Relaxed structures: Ga4AlAsSb4

Films of Ga4AlAsSb4 with (010) faces were cut to different thicknesses. Each has the bulk's composition, and bare surfaces. Indices refer to the conventional cell of the ordered crystal (Cm). The in-plane lattice was held at the bulk's, and all atoms relaxed.

Ga4AlAsSb4 (Cm), relaxed in HSE06:
{"group": "Cm", "cell": {"a": 14.185, "b": 4.288, "c": 10.48, "beta": 119.59}, "sites": [["Al", "2a", 0.0116, 0, 0.0014], ["As", "2a", 0.2015, 0, 0.0507], ["Ga", "2a", 0.0974, 0.5, 0.4027], ["Ga", "2a", 0.2022, 0, 0.8144], ["Ga", "2a", 0.292, 0.5, 0.1853], ["Ga", "2a", 0.3972, 0, 0.5963], ["Sb", "2a", 0.1017, 0.5, 0.6582], ["Sb", "2a", 0.2962, 0.5, 0.4419], ["Sb", "2a", 0.4025, 0, 0.8525], ["Sb", "2a", 0.4977, 0.5, 0.2466]]}

Ga4AlAsSb4 (Cm), relaxed in PBEsol:
{"group": "Cm", "cell": {"a": 14.128, "b": 4.275, "c": 10.435, "beta": 119.64}, "sites": [["Al", "2a", 0.012, 0, 0.0013], ["As", "2a", 0.2023, 0, 0.0512], ["Ga", "2a", 0.0973, 0.5, 0.4032], ["Ga", "2a", 0.2021, 0, 0.8147], ["Ga", "2a", 0.292, 0.5, 0.185], ["Ga", "2a", 0.3968, 0, 0.5957], ["Sb", "2a", 0.1017, 0.5, 0.6587], ["Sb", "2a", 0.296, 0.5, 0.4414], ["Sb", "2a", 0.4021, 0, 0.8519], ["Sb", "2a", 0.4978, 0.5, 0.247]]}

The (010) surface of Ga4AlAsSb4 (Cm), 4.3 Å film, relaxed in HSE06:
20
Lattice="12.8163 -0.0055 0 -2.8387 10.0885 0 0 0 15.1374" pbc="T T F"
Sb 8.749 1.421 6.136
Sb 10.213 5.495 6.127
Sb 4.453 7.424 6.181
Sb -1.151 9.56 6.176
As 3.06 3.446 6.498
Ga 10.477 3.101 7.226
Ga 6.244 9.1 7.179
Ga -0.885 7.163 7.253
Ga 3.336 1.176 7.359
Al 4.682 5.052 7.357
Al 12.51 0.005 7.78
Ga 8.324 6.217 7.778
Ga 6.942 2.116 7.884
Ga 2.65 8.148 7.911
Ga 1.255 4.058 7.958
As 8.049 8.488 8.639
Sb 5.225 0.454 9.01
Sb -0.536 2.383 8.957
Sb 6.676 4.513 8.961
Sb 0.922 6.468 9.001

The (010) surface of Ga4AlAsSb4 (Cm), 4.3 Å film, relaxed in PBEsol:
20
Lattice="12.7537 0 0 -2.8205 10.046 0 0 0 15.1374" pbc="T T F"
Sb 8.731 1.417 6.154
Sb 10.162 5.473 6.151
Sb 4.459 7.4 6.158
Sb -1.149 9.513 6.164
As 3.045 3.429 6.457
Ga 6.219 9.064 7.21
Ga 3.305 1.174 7.345
Ga 10.429 3.097 7.27
Ga -0.886 7.139 7.269
Al 4.645 5.036 7.362
Al 12.433 0.013 7.776
Ga 8.272 6.197 7.792
Ga 6.901 2.116 7.868
Ga 1.252 4.041 7.928
Ga 2.642 8.12 7.868
As 8.011 8.452 8.68
Sb 5.195 0.45 8.986
Sb -0.508 2.377 8.979
Sb 6.638 4.49 8.974
Sb 0.944 6.44 8.983

The (010) surface of Ga4AlAsSb4 (Cm), 4.3 Å film, relaxed in r2SCAN:
20
Lattice="12.8012 -0.0035 0 -2.8338 10.0794 0 0 0 15.1374" pbc="T T F"
Sb 8.737 1.424 6.142
Sb 10.207 5.491 6.131
Sb 4.445 7.419 6.183
Sb -1.139 9.551 6.177
As 3.055 3.441 6.52
Ga 10.463 3.1 7.229
Ga 6.232 9.094 7.176
Ga -0.883 7.158 7.251
Ga 3.334 1.174 7.364
Al 4.677 5.047 7.363
Al 12.494 0.006 7.775
Ga 8.317 6.212 7.773
Ga 6.934 2.117 7.886
Ga 2.646 8.142 7.909
Ga 1.248 4.056 7.961
As 8.039 8.479 8.617
Sb 5.223 0.453 9.007
Sb -0.538 2.381 8.955
Sb 6.679 4.51 8.961
Sb 0.92 6.465 8.995

The (010) surface of Ga4AlAsSb4 (Cm), 6.4 Å film, relaxed in HSE06:
30
Lattice="12.8163 -0.0055 0 -2.8387 10.0885 0 0 0 17.2748" pbc="T T F"
Sb 8.576 1.432 6.205
Sb 9.876 5.621 6.213
Sb 4.296 7.53 6.216
Sb -1.485 9.662 6.22
As 2.827 3.537 6.388
Ga 3.307 1.21 6.939
Ga 10.462 3.138 6.885
Al 4.683 5.008 6.938
Ga -0.926 7.182 6.892
Ga 6.329 9.054 6.951
Sb 5.211 0.459 8.637
Ga 7.483 1.875 8.637
Sb -0.495 2.458 8.637
Ga 1.776 3.913 8.637
Sb 6.633 4.428 8.637
Ga 8.761 6.078 8.637
Sb 0.948 6.473 8.637
Ga 3.167 7.969 8.637
As 8.047 8.486 8.637
Al -2.703 9.935 8.637
Ga 3.307 1.21 10.335
Al 4.683 5.008 10.336
Ga 6.329 9.054 10.324
Ga 10.462 3.138 10.39
Ga -0.926 7.182 10.383
As 2.827 3.537 10.887
Sb 8.576 1.432 11.07
Sb 9.876 5.621 11.062
Sb 4.296 7.53 11.059
Sb -1.485 9.662 11.055

The (010) surface of Ga4AlAsSb4 (Cm), 6.4 Å film, relaxed in PBEsol:
30
Lattice="12.7537 0 0 -2.8205 10.046 0 0 0 17.2748" pbc="T T F"
Sb 8.527 1.429 6.201
Sb 9.819 5.605 6.215
Sb 4.268 7.516 6.211
Sb -1.476 9.627 6.207
As 2.786 3.524 6.376
Ga 10.391 3.138 6.944
Ga 3.268 1.216 6.995
Al 4.626 4.999 7.008
Ga -0.943 7.165 6.951
Ga 6.287 9.024 6.996
Sb 5.195 0.46 8.637
Ga 7.518 1.832 8.637
Sb -0.474 2.451 8.637
Ga 1.83 3.887 8.637
Sb 6.618 4.385 8.637
Ga 8.766 6.036 8.637
Sb 0.957 6.449 8.637
Ga 3.221 7.927 8.637
As 8.019 8.449 8.637
Al -2.627 9.86 8.637
Ga 3.268 1.216 10.28
Ga 10.391 3.138 10.33
Al 4.626 4.999 10.267
Ga -0.943 7.165 10.324
Ga 6.287 9.024 10.279
As 2.786 3.524 10.899
Sb 8.527 1.429 11.074
Sb 9.819 5.605 11.06
Sb 4.268 7.516 11.064
Sb -1.476 9.627 11.068

The (010) surface of Ga4AlAsSb4 (Cm), 6.4 Å film, relaxed in r2SCAN:
30
Lattice="12.8012 -0.0035 0 -2.8338 10.0794 0 0 0 17.2748" pbc="T T F"
Sb 8.571 1.43 6.206
Sb 9.865 5.62 6.216
Sb 4.295 7.527 6.216
Sb -1.479 9.653 6.218
As 2.822 3.53 6.394
Ga 3.3 1.211 6.941
Ga 10.447 3.141 6.887
Al 4.678 5 6.932
Ga -0.925 7.177 6.894
Ga 6.325 9.046 6.952
Sb 5.204 0.46 8.637
Ga 7.479 1.87 8.637
Sb -0.499 2.46 8.637
Ga 1.774 3.909 8.637
Sb 6.627 4.421 8.637
Ga 8.75 6.074 8.637
Sb 0.948 6.469 8.637
Ga 3.169 7.963 8.637
As 8.034 8.477 8.637
Al -2.703 9.924 8.637
Ga 3.3 1.211 10.334
Al 4.678 5 10.343
Ga 6.325 9.046 10.323
Ga 10.447 3.141 10.388
Ga -0.925 7.177 10.381
As 2.822 3.53 10.881
Sb 8.571 1.43 11.068
Sb 9.865 5.62 11.059
Sb 4.295 7.527 11.059
Sb -1.479 9.653 11.056

The (010) surface of Ga4AlAsSb4 (Cm), 8.5 Å film, relaxed in HSE06:
40
Lattice="12.8163 -0.0055 0 -2.8387 10.0885 0 0 0 19.4122" pbc="T T F"
Sb 8.601 1.434 6.178
Sb 9.867 5.609 6.19
Sb 4.31 7.545 6.156
Sb -1.484 9.643 6.153
As 2.803 3.548 6.397
Ga 3.228 1.225 7.01
Ga 10.419 3.156 6.999
Al 4.608 5.056 7.032
Ga -0.985 7.187 6.972
Ga 6.264 9.079 7.075
Ga 7.339 1.955 8.475
Ga 8.663 6.109 8.532
Ga 3.029 8.032 8.454
Al -2.79 9.943 8.483
Ga 1.681 3.93 8.571
Sb 5.123 0.497 8.672
Sb -0.549 2.458 8.728
Sb 6.54 4.483 8.718
Sb 0.886 6.48 8.688
As 7.987 8.51 8.725
Sb 8.713 1.433 10.725
As 2.998 3.468 10.687
Sb 10.112 5.539 10.74
Sb 4.44 7.5 10.684
Sb -1.288 9.53 10.694
Ga 6.67 8.971 10.841
Ga 3.674 1.068 10.88
Al 5.038 4.896 10.93
Ga -0.488 7.002 10.937
Ga 10.857 2.985 10.958
Ga 1.275 4.038 12.338
Al 12.436 0.009 12.38
Ga 6.843 2.14 12.44
Ga 8.217 6.267 12.402
Ga 2.591 8.203 12.413
As 7.792 8.589 13.015
Sb 4.878 0.567 13.222
Sb 0.774 6.481 13.234
Sb -0.679 2.503 13.257
Sb 6.343 4.596 13.259

The (010) surface of Ga4AlAsSb4 (Cm), 8.5 Å film, relaxed in PBEsol:
40
Lattice="12.7537 0 0 -2.8205 10.046 0 0 0 19.4122" pbc="T T F"
Sb -1.471 9.605 6.149
Sb 8.564 1.427 6.183
Sb 9.807 5.593 6.208
Sb 4.29 7.526 6.155
As 2.777 3.536 6.389
Ga 3.203 1.228 7.03
Ga 10.358 3.152 7.03
Ga -0.991 7.163 7
Al 4.572 5.044 7.062
Ga 6.23 9.044 7.1
Ga 7.323 1.944 8.478
Ga 3.027 8 8.452
Al -2.764 9.89 8.481
Ga 1.683 3.91 8.569
Ga 8.63 6.089 8.551
Sb 5.106 0.499 8.67
Sb -0.54 2.446 8.739
Sb 6.522 4.461 8.727
Sb 0.891 6.451 8.69
As 7.952 8.475 8.74
Sb 8.678 1.428 10.722
As 2.986 3.451 10.672
Sb 10.073 5.522 10.742
Sb 4.426 7.469 10.673
Sb -1.265 9.484 10.685
Ga 6.649 8.933 10.843
Ga 3.663 1.066 10.862
Al 5.024 4.867 10.931
Ga -0.465 6.967 10.935
Ga 10.815 2.977 10.96
Ga 1.264 4.021 12.312
Al 12.36 0.021 12.35
Ga 6.796 2.14 12.412
Ga 8.169 6.251 12.382
Ga 2.571 8.175 12.382
As 7.743 8.559 13.023
Sb 4.841 0.57 13.205
Sb 0.777 6.45 13.229
Sb -0.677 2.503 13.258
Sb 6.316 4.582 13.263

The (010) surface of Ga4AlAsSb4 (Cm), 8.5 Å film, relaxed in r2SCAN:
40
Lattice="12.8012 -0.0035 0 -2.8338 10.0794 0 0 0 19.4122" pbc="T T F"
Sb 8.593 1.435 6.188
Sb 9.851 5.609 6.199
Sb 4.305 7.543 6.158
Sb -1.478 9.636 6.154
As 2.797 3.542 6.405
Ga 3.224 1.226 7.007
Ga 10.405 3.159 6.999
Al 4.605 5.048 7.019
Ga -0.984 7.182 6.967
Ga 6.261 9.071 7.073
Ga 7.336 1.953 8.486
Ga 8.653 6.106 8.545
Ga 3.029 8.026 8.46
Al -2.788 9.93 8.486
Ga 1.681 3.926 8.577
Sb 5.118 0.499 8.663
Sb -0.549 2.459 8.722
Sb 6.534 4.478 8.711
Sb 0.887 6.475 8.677
As 7.976 8.501 8.723
Sb 8.704 1.433 10.736
As 2.992 3.463 10.69
Sb 10.102 5.537 10.749
Sb 4.434 7.497 10.691
Sb -1.284 9.52 10.701
Ga 6.664 8.964 10.835
Ga 3.669 1.068 10.868
Al 5.029 4.889 10.926
Ga -0.481 6.994 10.926
Ga 10.847 2.984 10.953
Ga 1.277 4.033 12.339
Al 12.423 0.006 12.394
Ga 6.834 2.14 12.446
Ga 8.208 6.264 12.406
Ga 2.588 8.2 12.413
As 7.78 8.579 13.007
Sb 4.867 0.571 13.213
Sb 0.776 6.476 13.224
Sb -0.678 2.505 13.254
Sb 6.339 4.594 13.259
